Relaxed structures: TmHg

In TmHg, every Hg atom was replaced by Mg, Cd or Au. Each began in the structure of TmHg, and the atoms and the lattice relaxed within its symmetry.

TmHg (Pm-3m), spin-polarized, relaxed in PBE:
{"group": "Pm-3m", "cell": {"a": 3.75}, "sites": [["Hg", "1a", 0, 0, 0], ["Tm", "1b", 0.5, 0.5, 0.5]]}

TmMg (Pm-3m), spin-polarized, relaxed in PBE:
{"group": "Pm-3m", "cell": {"a": 3.864}, "sites": [["Mg", "1a", 0, 0, 0], ["Tm", "1b", 0.5, 0.5, 0.5]]}

TmCd (Pm-3m), spin-polarized, relaxed in PBE:
{"group": "Pm-3m", "cell": {"a": 3.782}, "sites": [["Cd", "1a", 0, 0, 0], ["Tm", "1b", 0.5, 0.5, 0.5]]}

TmAu (Pm-3m), spin-polarized, relaxed in PBE:
{"group": "Pm-3m", "cell": {"a": 3.61}, "sites": [["Au", "1a", 0, 0, 0], ["Tm", "1b", 0.5, 0.5, 0.5]]}

TmAu (Pm-3m), held on the lattice of TmHg, spin-polarized, relaxed in PBE:
{"group": "Pm-3m", "cell": {"a": 3.75}, "sites": [["Au", "1a", 0, 0, 0], ["Tm", "1b", 0.5, 0.5, 0.5]]}
